Ba3SrPd2Au (R3m)

This crystal was built from Ca4Pd2Au (R-3m) by replacing Ca by Sr, then replacing 75% of the Sr by Ba in an ordered pattern.

How was it computed?
We optimised the atoms and lattice with plane-wave r2SCAN in VASP, keeping the symmetry. For comparison we relaxed it with PBEsol (GPAW) and the machine-learned potential PET-OMAD-S.

Computing times, on virtual CPUs of a shared AMD EPYC server
Method | k-points | One run
r2SCAN (VASP) | 9×9×9 | not given
r2SCAN (GPAW) | 9×9×9 | 36 min on 8 CPUs
PBEsol (GPAW) | 9×9×9 | 9.6 min on 8 CPUs
PET-OMAD-S | n/a | under 1 s on 1 CPU
One run is the wall time to compute the 7-atom cell from scratch, at fixed geometry with those k-points, plus any analysis of its bands, orbitals and charges, which differs between methods.

The density of states is a broadened average over interpolated bands, and can be 20% or more from the value at the Fermi level itself.

Where are the atoms?
The crystal is trigonal (R3m). Its primitive cell in fractional coordinates:
a, b, c = 5.478, 5.478, 9.459 Å; α, β, γ = 106.83°, 106.83°, 60°
Ba 0.8742 0.8742 0.6227
Ba 0.6252 0.6252 0.8755
Ba 0.3758 0.3758 0.1273
Sr 0.1241 0.1241 0.3723
Pd 0.7526 0.7526 0.2577
Pd 0.2458 0.2458 0.7373
Au 0.0024 0.0024 0.0073

What does the calculation predict?
Property | r2SCAN | PBEsol | PET-OMAD-S
Formation energy (eV/atom) | −0.549 | −0.451 | −0.442
Volume per atom (Å³) | 33.09 | 31.83 | 31.81
Bulk modulus (GPa) | n/a | n/a | 31
Density of states within 0.4 eV of E_F (states/eV per atom) | 0.58 | 0.59 | n/a

It has no band gap in r2SCAN.

What is known of its stability?
At 0 K, PET-OMAD-S finds no imaginary vibration in a supercell of 28 atoms. Its r2SCAN energy of mixing from Sr4Pd2Au and Ba4Pd2Au in the R-3m structure is +12 meV/atom.